Relaxed structures: HfTiC2

The amount of N in HfTiC2 was varied, by putting it in place of one C atom (site 8 of 8) in cells of 48 and 16 atoms. In each cell the atoms and the lattice relaxed.

N substituting for C (site 8 of 8) in HfTiC2 (R3m), 4.17% N, relaxed in r2SCAN:
48
Lattice="4.7714 -2.7548 -0.0002 4.7716 2.7551 -0.0001 -1.591 0.9186 20.643" pbc="T T T"
Hf -0.001 0.001 0.043
Hf 3.182 0.001 0.043
Hf 6.362 -0.001 0.043
C 3.18 -1.836 1.362
C 1.59 0.918 1.362
C 4.772 0.919 1.362
Ti 1.59 -0.918 2.617
Ti 4.771 -0.918 2.623
Ti 3.181 1.837 2.623
C -0.002 0.001 3.83
C 3.183 0.001 3.83
C 6.362 -0.002 3.83
Hf 3.181 -1.836 5.199
Hf 1.59 0.918 5.2
Hf 4.772 0.919 5.199
C 1.59 -0.918 6.542
C 4.771 -0.918 6.542
C 3.181 1.837 6.542
Ti 0 0 7.777
Ti 3.181 0 7.777
Ti 6.362 0 7.777
C 3.181 -1.836 9.003
C 1.59 0.919 9.003
C 4.771 0.919 9.003
Hf 1.59 -0.918 10.355
Hf 4.771 -0.918 10.355
Hf 3.181 1.837 10.355
C 0 0 11.714
C 3.181 0 11.713
C 6.362 0.001 11.713
Ti 3.181 -1.836 12.933
Ti 1.59 0.919 12.933
Ti 4.771 0.919 12.933
C 1.592 -0.919 14.171
C 4.771 -0.916 14.171
C 3.179 1.836 14.171
Ti 0 0 15.376
Ti 3.181 0 15.37
Ti 6.362 0 15.37
C 3.181 -1.836 16.632
C 1.59 0.918 16.632
C 4.771 0.919 16.632
Hf 1.591 -0.919 17.949
Hf 4.771 -0.917 17.949
Hf 3.179 1.836 17.949
N -0.001 0 19.318
C 3.18 0 19.319
C 6.361 0.001 19.319

N substituting for C (site 8 of 8) in HfTiC2 (R3m), 4.17% N, relaxed in PBEsol:
48
Lattice="4.7365 -2.7346 -0.0002 4.7363 2.7342 -0.0001 -1.5795 0.9119 20.4817" pbc="T T T"
Hf 0.001 -0.001 0.041
Hf 3.156 -0.001 0.041
Hf 6.315 0.001 0.041
C 3.158 -1.823 1.362
C 1.579 0.911 1.362
C 4.737 0.912 1.362
Ti 1.579 -0.912 2.597
Ti 4.737 -0.912 2.601
Ti 3.158 1.823 2.601
C -0.002 0.001 3.8
C 3.159 0.001 3.8
C 6.315 -0.002 3.799
Hf 3.158 -1.823 5.159
Hf 1.579 0.911 5.159
Hf 4.737 0.911 5.159
C 1.579 -0.911 6.499
C 4.736 -0.912 6.499
C 3.158 1.823 6.499
Ti 0 0 7.718
Ti 3.158 0 7.718
Ti 6.315 0 7.718
C 3.157 -1.823 8.929
C 1.578 0.912 8.929
C 4.736 0.911 8.929
Hf 1.578 -0.911 10.276
Hf 4.736 -0.911 10.276
Hf 3.157 1.823 10.276
C 0 0 11.628
C 3.157 0 11.627
C 6.315 0 11.627
Ti 3.157 -1.823 12.834
Ti 1.578 0.912 12.834
Ti 4.736 0.912 12.834
C 1.58 -0.912 14.055
C 4.736 -0.909 14.055
C 3.155 1.822 14.056
Ti 3.157 0 15.248
Ti 6.314 0 15.248
Ti -0.001 0 15.252
C 3.157 -1.823 16.487
C 1.578 0.911 16.487
C 4.736 0.912 16.487
Hf 1.577 -0.91 17.806
Hf 4.736 -0.913 17.806
Hf 3.158 1.824 17.806
N -0.001 0 19.166
C 3.157 0 19.166
C 6.314 0 19.166

N substituting for C (site 8 of 8) in HfTiC2 (R3m), 12.5% N, relaxed in r2SCAN:
16
Lattice="-3.1781 0 0 1.5891 -2.7523 0 1.5891 0.9174 20.5811" pbc="T T T"
Hf 0 0 0.069
C 0 -1.835 1.318
Ti -1.589 -0.917 2.618
C 0 0 3.798
Hf 0 -1.835 5.182
C -1.589 -0.917 6.516
Ti 0 0 7.752
C 0 -1.835 8.975
Hf 1.589 -0.917 10.326
C 0 0 11.688
Ti 0 -1.835 12.898
C 1.589 -0.917 14.149
Ti 0 0 15.32
C 0 -1.835 16.622
Hf 1.589 -0.917 17.867
N 0 0 19.26

N substituting for C (site 8 of 8) in HfTiC2 (R3m), 12.5% N, relaxed in PBEsol:
16
Lattice="-3.1554 0 0 1.5777 -2.7327 0 1.5777 0.9109 20.4134" pbc="T T T"
Hf 0 0 0.063
C 0 -1.822 1.324
Ti -1.578 -0.911 2.593
C 0 0 3.769
Hf 0 -1.822 5.139
C -1.578 -0.911 6.473
Ti 0 0 7.69
C 0 -1.822 8.899
Hf 1.578 -0.911 10.245
C 0 0 11.598
Ti 0 -1.822 12.797
C 1.578 -0.911 14.026
Ti 0 0 15.196
C 0 -1.822 16.466
Hf 1.578 -0.911 17.723
N 0 0 19.102
